Relaxed structures: Ni5Cu

Biaxial strain was applied to Ni5Cu in the (0001) plane. Positive strain is tensile. The atoms and the rest of the lattice relaxed, so that the only stress is the imposed one.

Ni5Cu (P-6m2), spin-polarized, relaxed in PBEsol (VASP):
{"group": "P-6m2", "cell": {"a": 2.453, "c": 12.14}, "sites": [["Cu", "1b", 0, 0, 0.5], ["Ni", "1e", "2/3", "1/3", 0], ["Ni", "2g", 0, 0, 0.1651], ["Ni", "2i", "2/3", "1/3", 0.3298]]}

Ni5Cu (P-6m2), spin-polarized, relaxed in LDA (our DFT code):
{"group": "P-6m2", "cell": {"a": 2.424, "c": 12.001}, "sites": [["Cu", "1b", 0, 0, 0.5], ["Ni", "1e", "2/3", "1/3", 0], ["Ni", "2g", 0, 0, 0.1652], ["Ni", "2i", "2/3", "1/3", 0.3301]]}

Ni5Cu (P-6m2), -1.5% biaxial strain in the (0001) plane, spin-polarized, relaxed in PBEsol (VASP):
{"group": "P-6m2", "cell": {"a": 2.417, "c": 12.264}, "sites": [["Cu", "1b", 0, 0, 0.5], ["Ni", "1e", "2/3", "1/3", 0], ["Ni", "2g", 0, 0, 0.1652], ["Ni", "2i", "2/3", "1/3", 0.33]]}

Ni5Cu (P-6m2), -1.5% biaxial strain in the (0001) plane, spin-polarized, relaxed in LDA (our DFT code):
{"group": "P-6m2", "cell": {"a": 2.388, "c": 12.128}, "sites": [["Cu", "1b", 0, 0, 0.5], ["Ni", "1e", "2/3", "1/3", 0], ["Ni", "2g", 0, 0, 0.1653], ["Ni", "2i", "2/3", "1/3", 0.3303]]}

Ni5Cu (P-6m2), -1.5% biaxial strain in the (0001) plane, spin-polarized, relaxed in r2SCAN (our DFT code):
{"group": "P-6m2", "cell": {"a": 2.422, "c": 12.359}, "sites": [["Cu", "1b", 0, 0, 0.5], ["Ni", "1e", "2/3", "1/3", 0], ["Ni", "2g", 0, 0, 0.1656], ["Ni", "2i", "2/3", "1/3", 0.3301]]}

Ni5Cu (P-6m2), -0.75% biaxial strain in the (0001) plane, spin-polarized, relaxed in PBEsol (VASP):
{"group": "P-6m2", "cell": {"a": 2.435, "c": 12.203}, "sites": [["Cu", "1b", 0, 0, 0.5], ["Ni", "1e", "2/3", "1/3", 0], ["Ni", "2g", 0, 0, 0.1652], ["Ni", "2i", "2/3", "1/3", 0.3299]]}

Ni5Cu (P-6m2), -0.75% biaxial strain in the (0001) plane, spin-polarized, relaxed in LDA (our DFT code):
{"group": "P-6m2", "cell": {"a": 2.406, "c": 12.065}, "sites": [["Cu", "1b", 0, 0, 0.5], ["Ni", "1e", "2/3", "1/3", 0], ["Ni", "2g", 0, 0, 0.1653], ["Ni", "2i", "2/3", "1/3", 0.3302]]}

Ni5Cu (P-6m2), -0.75% biaxial strain in the (0001) plane, spin-polarized, relaxed in r2SCAN (our DFT code):
{"group": "P-6m2", "cell": {"a": 2.441, "c": 12.304}, "sites": [["Cu", "1b", 0, 0, 0.5], ["Ni", "1e", "2/3", "1/3", 0], ["Ni", "2g", 0, 0, 0.1656], ["Ni", "2i", "2/3", "1/3", 0.3294]]}

Ni5Cu (P-6m2), +0.75% biaxial strain in the (0001) plane, spin-polarized, relaxed in PBEsol (VASP):
{"group": "P-6m2", "cell": {"a": 2.472, "c": 12.077}, "sites": [["Cu", "1b", 0, 0, 0.5], ["Ni", "1e", "2/3", "1/3", 0], ["Ni", "2g", 0, 0, 0.1651], ["Ni", "2i", "2/3", "1/3", 0.3296]]}

Ni5Cu (P-6m2), +0.75% biaxial strain in the (0001) plane, spin-polarized, relaxed in LDA (our DFT code):
{"group": "P-6m2", "cell": {"a": 2.442, "c": 11.936}, "sites": [["Cu", "1b", 0, 0, 0.5], ["Ni", "1e", "2/3", "1/3", 0], ["Ni", "2g", 0, 0, 0.1652], ["Ni", "2i", "2/3", "1/3", 0.33]]}

Ni5Cu (P-6m2), +0.75% biaxial strain in the (0001) plane, spin-polarized, relaxed in r2SCAN (our DFT code):
{"group": "P-6m2", "cell": {"a": 2.478, "c": 12.192}, "sites": [["Cu", "1b", 0, 0, 0.5], ["Ni", "1e", "2/3", "1/3", 0], ["Ni", "2g", 0, 0, 0.1657], ["Ni", "2i", "2/3", "1/3", 0.3289]]}

Ni5Cu (P-6m2), +1.5% biaxial strain in the (0001) plane, spin-polarized, relaxed in PBEsol (VASP):
{"group": "P-6m2", "cell": {"a": 2.49, "c": 12.011}, "sites": [["Cu", "1b", 0, 0, 0.5], ["Ni", "1e", "2/3", "1/3", 0], ["Ni", "2g", 0, 0, 0.165], ["Ni", "2i", "2/3", "1/3", 0.3295]]}

Ni5Cu (P-6m2), +1.5% biaxial strain in the (0001) plane, spin-polarized, relaxed in LDA (our DFT code):
{"group": "P-6m2", "cell": {"a": 2.461, "c": 11.869}, "sites": [["Cu", "1b", 0, 0, 0.5], ["Ni", "1e", "2/3", "1/3", 0], ["Ni", "2g", 0, 0, 0.1651], ["Ni", "2i", "2/3", "1/3", 0.3298]]}

Ni5Cu (P-6m2), +1.5% biaxial strain in the (0001) plane, spin-polarized, relaxed in r2SCAN (our DFT code):
{"group": "P-6m2", "cell": {"a": 2.496, "c": 12.133}, "sites": [["Cu", "1b", 0, 0, 0.5], ["Ni", "1e", "2/3", "1/3", 0], ["Ni", "2g", 0, 0, 0.1658], ["Ni", "2i", "2/3", "1/3", 0.3287]]}

Ni5Cu (P-6m2), +1.5% biaxial strain in the (0001) plane, other dimensions held, spin-polarized, relaxed in PBEsol (VASP):
{"group": "P-6m2", "cell": {"a": 2.49, "c": 12.14}, "sites": [["Cu", "1b", 0, 0, 0.5], ["Ni", "1e", "2/3", "1/3", 0], ["Ni", "2g", 0, 0, 0.1649], ["Ni", "2i", "2/3", "1/3", 0.3293]]}

Ni5Cu (P-6m2), +1.5% biaxial strain in the (0001) plane, other dimensions held, spin-polarized, relaxed in LDA (our DFT code):
{"group": "P-6m2", "cell": {"a": 2.461, "c": 12.001}, "sites": [["Cu", "1b", 0, 0, 0.5], ["Ni", "1e", "2/3", "1/3", 0], ["Ni", "2g", 0, 0, 0.165], ["Ni", "2i", "2/3", "1/3", 0.3297]]}

Ni5Cu (P-6m2), +1.5% biaxial strain in the (0001) plane, other dimensions held, spin-polarized, relaxed in r2SCAN (our DFT code):
{"group": "P-6m2", "cell": {"a": 2.496, "c": 12.249}, "sites": [["Cu", "1b", 0, 0, 0.5], ["Ni", "1e", "2/3", "1/3", 0], ["Ni", "2g", 0, 0, 0.1657], ["Ni", "2i", "2/3", "1/3", 0.3285]]}
